Tl2ZnICl3 (P21)

Tl2ZnICl3 was modelled from Tl2ZnBr4 (P21; itself made from Tl2ZnI4 by substitution) by replacing Br by I, then replacing 75% of the I by Cl in an ordered pattern.

How was it computed?
We optimised the atoms and lattice with plane-wave PBE in GPAW, keeping the symmetry. We then ran the hybrid PBE0 (VASP) on the result. For comparison we relaxed it with the machine-learned potential PET-OMAD-S.

Computing times, on virtual CPUs of a shared server
Method | k-points | One run
PBE (GPAW) | 4×3×3 | 4.3 min on 8 CPUs
SCAN (VASP) | 4×3×3 | not given
PBE0 (VASP) | 2×2×2 | not given
PET-OMAD-S | n/a | under 1 s on 1 CPU
One run is the wall time to compute the 14-atom cell from scratch, at fixed geometry with those k-points, plus any analysis of its bands, orbitals and charges, which differs between methods.

Spin-orbit coupling is left out of the properties listed below, though the crystal holds I and Tl. The formation energy's elemental references include the I2 molecule.

Where are the atoms?
The crystal is monoclinic (P21). Its primitive cell in fractional coordinates:
a, b, c = 7.214, 7.928, 9.235 Å; α, β, γ = 90°, 111°, 90°
Zn 0.2122 0.0234 0.7999
Zn 0.7878 0.5234 0.2001
I 0.9484 0.271 0.6956
I 0.0516 0.771 0.3044
Cl 0.0205 0.7859 0.7586
Cl 0.9795 0.2859 0.2414
Cl 0.5861 0.5367 0.3447
Cl 0.4139 0.0367 0.6553
Cl 0.5992 0.5695 0.9461
Cl 0.4008 0.0695 0.0539
Tl 0.6912 0.9231 0.4398
Tl 0.3088 0.4231 0.5602
Tl 0.7883 0.003 0.969
Tl 0.2117 0.503 0.031

What is known of its stability?
At 0 K, local-orbital AM05 in the program SIESTA finds no imaginary vibration at the zone centre. Its PBE energy of mixing from Tl2ZnI4 and Tl2ZnCl4 in the P21 structure is +10 meV/atom.

What does the calculation predict?
Band gap (eV): PBE gives 3.54, PBE0 gives 5.15
Formation energy (eV/atom): PBE gives −1.037, PET-OMAD-S gives −0.979
Volume per atom (Å³): PBE gives 35.22, PET-OMAD-S gives 31.01
Bulk modulus (GPa): PET-OMAD-S gives 12

In PBE the gap is nearly direct; the valence edge is mainly I p, Cl p and Tl s.